HfV2C (Cmcm)

HfV2C was derived from TaV2C (Cmcm) by replacing Ta by Hf.

VASP relaxed the cell in r2SCAN, with PBE PAW potentials (C, V_sv, Hf_pv), a 520 eV cutoff, Gaussian smearing of 0.1 eV. A copy was also relaxed with PBEsol (GPAW) and the machine-learned potential MACE-MPA-0.

Computing times, on virtual CPUs of a shared Intel Xeon server
Method | k-points | One run
r2SCAN (VASP) | 12×12×5 | not given
r2SCAN (GPAW) | 12×12×5 | 6.5 min on 8 CPUs
PBEsol (GPAW) | 12×12×5 | 3.2 min on 6 CPUs
MACE-MPA-0 | n/a | under 1 s on 1 CPU
One run is the wall time to compute the 8-atom cell from scratch, at fixed geometry with those k-points, plus any analysis of its bands, orbitals and charges, which differs between methods.

The formation energy's elemental references include diamond-cubic C. The density of states is a broadened average over interpolated bands, and can be 20% or more from the value at the Fermi level itself.

The crystal is orthorhombic (Cmcm). Its primitive cell in extended XYZ format, in Å:
8
Lattice="1.5829 -4.5549 0 1.5829 4.5549 0 0 0 6.9814" pbc="T T T"
C 1.583 2.37 1.745
C 1.583 -2.37 5.236
V 1.583 -1.456 0.415
V 1.583 1.456 6.567
V 1.583 1.456 3.905
V 1.583 -1.456 3.076
Hf 1.583 -4.133 1.745
Hf 1.583 4.133 5.236

Property | Method and value
Formation energy (eV/atom) | r2SCAN gives −0.423, PBEsol gives −0.375, MACE-MPA-0 gives −0.315
Volume per atom (Å³) | r2SCAN gives 12.58, PBEsol gives 12.39, MACE-MPA-0 gives 12.81
Bulk modulus (GPa) | MACE-MPA-0 gives 169
Density of states at E_F (states/eV per atom) | r2SCAN gives 0.65, PBEsol gives 0.71

It has no band gap in r2SCAN, and the states at the Fermi level are mainly V d.

At 0 K, MACE-MPA-0 finds no imaginary vibration in a supercell of 64 atoms.